Monoclinic PtSe2O8 from first principles

PtSe2O8 was modelled from PtS2O8 (C2/m) by replacing S by Se.

Method
The geometry is from r2SCAN+rVV10 (VASP, 520 eV cutoff) under symmetry constraints. Single-point runs followed with the hybrid HSE06 (VASP). Values from rev-vdW-DF2 (VASP) follow a separate relaxation.

Computing times, on virtual CPUs of a shared Intel Xeon server
Method | k-points | One run
r2SCAN+rVV10 (VASP) | 5×5×6 | 6.6 min on 2 CPUs
rev-vdW-DF2 (VASP) | 5×5×6 | 2 min on 4 CPUs
LAK (VASP) | 5×5×6 | 6 min on 2 CPUs
TM (VASP) | 5×5×6 | 3.6 min on 2 CPUs
RS-DDH (VASP) | 3×3×3 | 5 min on 12 CPUs
HSE06 (VASP) | 3×3×3 | 4.6 min on 12 CPUs
One run is the wall time to compute the 11-atom cell from scratch, at fixed geometry with those k-points, plus any analysis of its bands, orbitals and charges, which differs between methods. One run of RS-DDH (VASP) leaves out the run for its permittivity.

An atom moved by 1.1 Å as the cell relaxed, so its bonds may not be those that it was built with. The cell's proportions changed by 73% as it relaxed. Spin-orbit coupling is left out of the properties listed below, though the crystal holds Pt.

Properties
Band gap (eV): r2SCAN+rVV10 gives 2.20, HSE06 gives 3.62, rev-vdW-DF2 gives 1.70
Formation energy (eV/atom): r2SCAN+rVV10 gives −0.526, rev-vdW-DF2 gives −0.506
Volume per atom (Å³): r2SCAN+rVV10 gives 14.75, rev-vdW-DF2 gives 15.25
Bulk modulus (GPa): r2SCAN+rVV10 gives 26, rev-vdW-DF2 gives 21
Harmonic-mean electron mass (m_e): r2SCAN+rVV10 gives 2.531
Harmonic-mean hole mass (m_e): r2SCAN+rVV10 gives 2.74

In r2SCAN+rVV10 the gap is indirect; the valence edge is mainly O p and Pt d; the conduction edge is mainly Pt d and O p.

Structure
data_PtSe2O8
_symmetry_space_group_name_H-M 'C2/m'
_symmetry_Int_Tables_number 12
_cell_length_a 12.681
_cell_length_b 5.392
_cell_length_c 4.747
_cell_angle_alpha 90
_cell_angle_beta 90.89
_cell_angle_gamma 90
loop_
_atom_site_label
_atom_site_fract_x
_atom_site_fract_y
_atom_site_fract_z
O1 0.1344 0 0.2259
O2 0.2765 0 0.6356
O3 0.4204 0.2701 0.2609
Se1 0.1517 0 0.5785
Pt1 0 0 0

Pt has 6 O at 2.00 to 2.03 Å; Se has 4 O at 1.60 to 1.72 Å.